Relaxed structures: Lu2ScAlO6

In Lu2ScAlO6, every Lu atom was replaced by Y or La. Each began in the structure of Lu2ScAlO6, and the atoms and the lattice relaxed within its symmetry.

La2ScAlO6 (I4/m), held on the lattice of Lu2ScAlO6, relaxed in PBEsol (VASP):
{"group": "I4/m", "cell": {"a": 5.353, "c": 7.582}, "sites": [["Al", "2b", 0, 0, 0.5], ["La", "4d", 0, 0.5, 0.25], ["O", "4e", 0, 0, 0.2605], ["O", "8h", 0.1865, 0.7073, 0.5], ["Sc", "2a", 0, 0, 0]]}
